Relaxed structures: ScIn2S4

Shear strain was applied to ScIn2S4 between [100] and [001]. The strain is the decrease of the right angle between them, in hundredths of a radian. Indices refer to the conventional cell of the ordered crystal (Imma). On the cubic axes of the simpler crystal in which Sc and In aren't told apart, [001] is of the type <100> and [100] is of the type <110>. Only the atoms relaxed in the strained cells.

ScIn2S4 (Imma), relaxed in PBEsol (VASP):
{"group": "Imma", "cell": {"a": 7.564, "b": 7.689, "c": 11.004}, "sites": [["In", "4a", 0, 0, 0], ["In", "4e", 0, 0.25, 0.6262], ["S", "8h", 0, 0.0213, 0.2417], ["S", "8i", 0.2371, 0.25, 0.0162], ["Sc", "4c", 0.25, 0.25, 0.25]]}

ScIn2S4 (Imma), +1.5% shear strain between [100] and [001], relaxed in r2SCAN (VASP):
{"group": "C2/m", "cell": {"a": 13.349, "b": 7.735, "c": 7.655, "beta": 124.13}, "sites": [["In", "4e", 0.25, 0.25, 0], ["In", "4i", 0.1246, 0.5, 0.3768], ["S", "4i", 0.2353, 0, 0.2212], ["S", "4i", 0.2354, 0, 0.7491], ["S", "8j", 0.0081, 0.2294, 0.7578], ["Sc", "2a", 0, 0, 0], ["Sc", "2c", 0, 0, 0.5]]}

ScIn2S4 (Imma), +1.5% shear strain between [100] and [001], relaxed in PBEsol (VASP):
{"group": "C2/m", "cell": {"a": 13.26, "b": 7.688, "c": 7.564, "beta": 123.92}, "sites": [["In", "4e", 0.25, 0.25, 0], ["In", "4i", 0.1237, 0.5, 0.3759], ["S", "4i", 0.2338, 0, 0.7467], ["S", "4i", 0.2338, 0, 0.2209], ["S", "8j", 0.0083, 0.2287, 0.758], ["Sc", "2a", 0, 0, 0], ["Sc", "2c", 0, 0, 0.5]]}

ScIn2S4 (Imma), +3% shear strain between [100] and [001], relaxed in r2SCAN (VASP):
{"group": "C2/m", "cell": {"a": 13.255, "b": 7.735, "c": 7.655, "beta": 123.54}, "sites": [["In", "4e", 0.25, 0.25, 0], ["In", "4i", 0.1245, 0.5, 0.3789], ["S", "4i", 0.2353, 0, 0.2209], ["S", "4i", 0.2354, 0, 0.7491], ["S", "8j", 0.0081, 0.2293, 0.7576], ["Sc", "2a", 0, 0, 0], ["Sc", "2c", 0, 0, 0.5]]}

ScIn2S4 (Imma), +3% shear strain between [100] and [001], relaxed in PBEsol (VASP):
{"group": "C2/m", "cell": {"a": 13.167, "b": 7.688, "c": 7.565, "beta": 123.33}, "sites": [["In", "4e", 0.25, 0.25, 0], ["In", "4i", 0.1237, 0.5, 0.378], ["S", "4i", 0.2338, 0, 0.7467], ["S", "4i", 0.2338, 0, 0.2208], ["S", "8j", 0.0083, 0.2287, 0.7577], ["Sc", "2a", 0, 0, 0], ["Sc", "2c", 0, 0, 0.5]]}

ScIn2S4 (Imma), +4.5% shear strain between [100] and [001], relaxed in r2SCAN (VASP):
{"group": "C2/m", "cell": {"a": 13.161, "b": 7.735, "c": 7.656, "beta": 122.95}, "sites": [["In", "4e", 0.25, 0.25, 0], ["In", "4i", 0.1243, 0.5, 0.3809], ["S", "4i", 0.2353, 0, 0.2206], ["S", "4i", 0.2356, 0, 0.7491], ["S", "8j", 0.0081, 0.2293, 0.7573], ["Sc", "2a", 0, 0, 0], ["Sc", "2c", 0, 0, 0.5]]}

ScIn2S4 (Imma), +4.5% shear strain between [100] and [001], relaxed in PBEsol (VASP):
{"group": "C2/m", "cell": {"a": 13.074, "b": 7.688, "c": 7.566, "beta": 122.74}, "sites": [["In", "4e", 0.25, 0.25, 0], ["In", "4i", 0.1236, 0.5, 0.3801], ["S", "4i", 0.2339, 0, 0.2207], ["S", "4i", 0.2339, 0, 0.7468], ["S", "8j", 0.0083, 0.2286, 0.7574], ["Sc", "2a", 0, 0, 0], ["Sc", "2c", 0, 0, 0.5]]}
